Li2ZnVF7 (Imma)

The starting structure is that of Na2NiGaF7 (Imma), with Ga replaced by V, Na replaced by Li, and Ni replaced by Zn.

VASP relaxed the atoms and the lattice in PBE+U, with PBE PAW potentials (Li_sv, F, V_pv, Zn), a 520 eV cutoff, Gaussian smearing of 0.05 eV, U = 3.25 eV on V d and 4×4×4 k-points along the computed cell's own vectors. r2SCAN was run once at that geometry, with no U, from the same starting spins. The spins are collinear and spin–orbit coupling is left out, so no moment has an orbital part. An atom's moment is the part within a sphere round it, so the atoms' moments needn't add up to the cell's. In a test, such moments on V to Ni lay typically 0.2 to 0.4 μB from measured ordered moments. In a test, a search of spin orders like the one below ended with antiparallel spins for three in four known antiferromagnets, and with parallel ones for seven in eight ferromagnets.

Computing times, on virtual CPUs of a shared Intel Xeon server
Method | k-points | Work | Runs | Total CPU time
PBE+U (VASP) | 4×4×4 | 1 cell of 22 atoms, relaxed | 3 | 13 h
r2SCAN (VASP) | 4×4×4 | 1 cell of 22 atoms, fixed geometry | 1 | 3.7 h
A total includes any relaxation, mostly from another method's geometry, and further runs for band edges, spin states, other properties or references, whose cells and meshes can differ.

A machine-learned potential finds that the relaxed structure, once disturbed, distorts and gains about 54 meV per atom or more. The PBE+U formation energy is against the pure elements, each relaxed by the same method but with no U on V. It includes the fitted corrections of Wang et al. (2021) that the Materials Project uses: −0.462 eV for each F and −1.700 eV for each V. In a test on known compounds, such values lay typically 0.05 eV per atom from measured enthalpies, and over 0.18 in one case of ten. It doesn't show whether the crystal is stable against other compounds.

The crystal is orthorhombic (Imma). Its 22-atom cell in fractional coordinates:
a, b, c = 7.329, 7.329, 7.329 Å; α, β, γ = 118.99°, 88.52°, 122.75°
Li 0.5 0 0
Li 0 0 0
Li 0.5 0.5 0.5
Li 0.5 0 0.5
F 0.0998 0.8498 0.25
F 0.6677 0.2368 0.4309
F 0.0908 0.2692 0.4249
F 0.6557 0.7308 0.3217
F 0.3059 0.2368 0.0691
F 0.3443 0.666 0.0751
F 0.0908 0.666 0.8217
F 0.6557 0.334 0.9249
F 0.9002 0.1502 0.75
F 0.9092 0.334 0.1783
F 0.3323 0.7632 0.5691
F 0.9092 0.7308 0.5751
F 0.3443 0.2692 0.6783
F 0.6941 0.7632 0.9309
V 0 0.5 0.5
V 0.5 0.5 0
Zn 0 0 0.5
Zn 0 0.5 0

Spin moments in μB, in the same order of atoms:
PBE+U: 0.00 0.00 0.00 0.00 0.00 0.00 0.00 0.00 0.00 0.00 0.00 0.00 0.00 0.00 0.00 0.00 0.00 0.00 1.90 1.90 0.00 0.00
r2SCAN: 0.00 0.00 0.00 0.00 0.00 0.00 0.00 0.00 0.00 0.00 0.00 0.00 0.00 0.00 0.00 0.00 0.00 0.00 1.86 1.86 0.00 0.00

Property | Method and value
Net spin moment of the 22-atom cell | PBE+U gives 4.00 μB, r2SCAN gives 4.00 μB
Formation energy | PBE+U gives −2.974 eV/atom
Volume | PBE+U gives 12.47 Å³ per atom

In PBE+U the state given has parallel spins, and a gap at the computed k-points. Its spins started with sizes of 3 μB on V. The crystal was first relaxed from a start with parallel spins, and one other pattern of signs was then tried at that geometry. The first state is the one given. The other had antiparallel spins that cancel, and lay 70 meV per atom of V above it. An order that wasn't tried may lie lower. The relaxation kept the symmetry of the atoms and their starting spins. Any distortions of under 0.02 Å were then averaged out.